Trigonal Zr2Sn2PtSe10 from first principles

The starting structure is that of SnSe2 (P-3m1), with 2/5 of the Sn replaced by Zr and 1/5 of the Sn replaced by Pt in one ordered arrangement.

The geometry is from r2SCAN+rVV10 (VASP, 500 eV cutoff) under symmetry constraints. Single-point runs followed with the hybrid HSE06 (VASP) and the hybrid PBEsol0 (VASP). Values from rev-vdW-DF2 (VASP) follow a separate relaxation.

Computing times, on virtual CPUs of a shared Intel Xeon server
Method | k-points | One run
r2SCAN+rVV10 (VASP) | 9×9×1 | 3.9 min on 16 CPUs
rev-vdW-DF2 (VASP) | 9×9×1 | 4.2 min on 8 CPUs
r2SCAN (VASP) | 9×9×1 | 38 min on 2 CPUs
PBEsol0 (VASP) | 5×5×1 | 13 min on 16 CPUs
HSE06 (VASP) | 8×8×1 | 35 min on 16 CPUs
One run is the wall time to compute the 15-atom cell from scratch, at fixed geometry with those k-points, plus any analysis of its bands, orbitals and charges, which differs between methods. HSE06 (VASP) takes its exact exchange from every second k-point along each axis.

The PBEsol0 k-mesh misses a band edge, which was reached by a step of 0.21 eV along the r2SCAN+rVV10 bands. Spin-orbit coupling is left out of the properties listed below, though the crystal holds Pt. PBEsol0 is a global hybrid on PBEsol. A review of the runs doubts the band gap from PBEsol0 (VASP), as the step to a band edge, which was taken from another method's bands, may not hold here.

The crystal is trigonal (P3m1). Its primitive cell in extended XYZ format, in Å:
15
Lattice="3.7893 0 0 -1.8947 3.2817 0 0 0 30.2493" pbc="T T T"
Se 1.895 1.094 4.787
Se 0 2.188 1.875
Se 1.895 1.094 10.249
Se 0 2.188 7.326
Se 1.895 1.094 16.46
Se 0 2.188 13.393
Se 1.895 1.094 22.718
Se 0 2.188 19.64
Se 1.895 1.094 28.94
Se 0 2.188 25.861
Zr 0 0 11.822
Zr 0 0 24.289
Sn 0 0 0.281
Sn 0 0 18.05
Pt 0 0 6.056

Zr has 6 Se at 2.69 Å; Sn has 6 Se at 2.70 to 2.71 Å; Pt has 6 Se at 2.53 Å.

Property | Method and value
Band gap (eV) | r2SCAN+rVV10 gives 0.22, HSE06 gives 0.56, rev-vdW-DF2 gives 0.00, PBEsol0 gives 1.15
Formation energy (eV/atom) | r2SCAN+rVV10 gives −0.891, rev-vdW-DF2 gives −0.754
Volume per atom (Å³) | r2SCAN+rVV10 gives 25.08, rev-vdW-DF2 gives 24.69